Relaxed structures: YMn3Nb3Ge6

In YMn3Nb3Ge6, every Nb atom was replaced by V, Hf or Ta. Each began in the structure of YMn3Nb3Ge6, and the atoms and the lattice relaxed within its symmetry.

YMn3Nb3Ge6 (P6mm), spin-polarized, relaxed in r2SCAN (doubtful):
{"group": "P6mm", "cell": {"a": 5.589, "c": 8.376}, "sites": [["Ge", "1a", 0, 0, 0.342], ["Ge", "1a", 0, 0, 0.6518], ["Ge", "2b", "1/3", "2/3", 0.5121], ["Ge", "2b", "1/3", "2/3", 0.9904], ["Mn", "3c", 0, 0.5, 0.7488], ["Nb", "3c", 0, 0.5, 0.2527], ["Y", "1a", 0, 0, 0.9966]]}

YMn3V3Ge6 (P6mm), spin-polarized, relaxed in r2SCAN (doubtful):
{"group": "P6mm", "cell": {"a": 5.227, "c": 8.286}, "sites": [["Ge", "1a", 0, 0, 0.343], ["Ge", "1a", 0, 0, 0.6531], ["Ge", "2b", "1/3", "2/3", 0.5047], ["Ge", "2b", "1/3", "2/3", 0.9975], ["Mn", "3c", 0, 0.5, 0.7487], ["V", "3c", 0, 0.5, 0.2513], ["Y", "1a", 0, 0, 0.9993]]}

YMn3Hf3Ge6 (P6mm), spin-polarized, relaxed in r2SCAN (doubtful):
{"group": "P6mm", "cell": {"a": 5.891, "c": 8.133}, "sites": [["Ge", "1a", 0, 0, 0.3352], ["Ge", "1a", 0, 0, 0.6428], ["Ge", "2b", "1/3", "2/3", 0.5225], ["Ge", "2b", "1/3", "2/3", 0.9873], ["Hf", "3c", 0, 0.5, 0.2575], ["Mn", "3c", 0, 0.5, 0.7483], ["Y", "1a", 0, 0, 0.9851]]}

YMn3Ta3Ge6 (P6mm), spin-polarized, relaxed in r2SCAN (doubtful):
{"group": "P6mm", "cell": {"a": 5.569, "c": 8.361}, "sites": [["Ge", "1a", 0, 0, 0.3441], ["Ge", "1a", 0, 0, 0.6539], ["Ge", "2b", "1/3", "2/3", 0.5119], ["Ge", "2b", "1/3", "2/3", 0.9902], ["Mn", "3c", 0, 0.5, 0.7479], ["Ta", "3c", 0, 0.5, 0.2522], ["Y", "1a", 0, 0, 0.9975]]}

YMn3V3Ge6 (P6mm), held on the lattice of YMn3Nb3Ge6, spin-polarized, relaxed in PBEsol:
{"group": "P6mm", "cell": {"a": 5.381, "c": 8.339}, "sites": [["Ge", "1a", 0, 0, 0.341], ["Ge", "1a", 0, 0, 0.6529], ["Ge", "2b", "1/3", "2/3", 0.5087], ["Ge", "2b", "1/3", "2/3", 0.995], ["Mn", "3c", 0, 0.5, 0.7487], ["V", "3c", 0, 0.5, 0.2518], ["Y", "1a", 0, 0, 0.9971]]}

YMn3V3Ge6 (P6mm), held on the lattice of YMn3Nb3Ge6, spin-polarized, relaxed in r2SCAN (doubtful):
{"group": "P6mm", "cell": {"a": 5.589, "c": 8.375}, "sites": [["Ge", "1a", 0, 0, 0.3436], ["Ge", "1a", 0, 0, 0.6541], ["Ge", "2b", "1/3", "2/3", 0.0054], ["Ge", "2b", "1/3", "2/3", 0.4944], ["Mn", "3c", 0, 0.5, 0.7481], ["V", "3c", 0, 0.5, 0.2518], ["Y", "1a", 0, 0, 0.0027]]}
